Relaxed structures: Pd3Sn

In Pd3Sn, a fraction x of the Pd atoms was replaced by La. Every composition used one cell of 8 atoms with 6 of these sites, and the atoms and the lattice relaxed.

LaPd5Sn2 (I4/mmm), unstable to distortion according to a learned potential, relaxed in GAM (VASP):
{"group": "I4/mmm", "cell": {"a": 7.006, "c": 6.284}, "sites": [["La", "2b", 0, 0, 0.5], ["Pd", "2a", 0, 0, 0], ["Pd", "8f", 0.25, 0.25, 0.25], ["Sn", "4c", 0, 0.5, 0]]}

LaPd5Sn2 (I4/mmm), unstable to distortion according to a learned potential, relaxed in LDA (GPAW):
{"group": "I4/mmm", "cell": {"a": 6.866, "c": 5.935}, "sites": [["La", "2b", 0, 0, 0.5], ["Pd", "2a", 0, 0, 0], ["Pd", "8f", 0.25, 0.25, 0.25], ["Sn", "4c", 0, 0.5, 0]]}

La2PdSn (P4/mmm), relaxed in PBEsol (VASP):
{"group": "P4/mmm", "cell": {"a": 4.907, "c": 4.309}, "sites": [["La", "2e", 0, 0.5, 0.5], ["Pd", "1c", 0.5, 0.5, 0], ["Sn", "1a", 0, 0, 0]]}

La2PdSn (P4/mmm), relaxed in GAM (VASP):
{"group": "P4/mmm", "cell": {"a": 5.05, "c": 4.417}, "sites": [["La", "2e", 0, 0.5, 0.5], ["Pd", "1c", 0.5, 0.5, 0], ["Sn", "1a", 0, 0, 0]]}

La3Sn (Pm-3m), relaxed in PBEsol (VASP):
{"group": "Pm-3m", "cell": {"a": 4.945}, "sites": [["La", "3c", 0, 0.5, 0.5], ["Sn", "1a", 0, 0, 0]]}
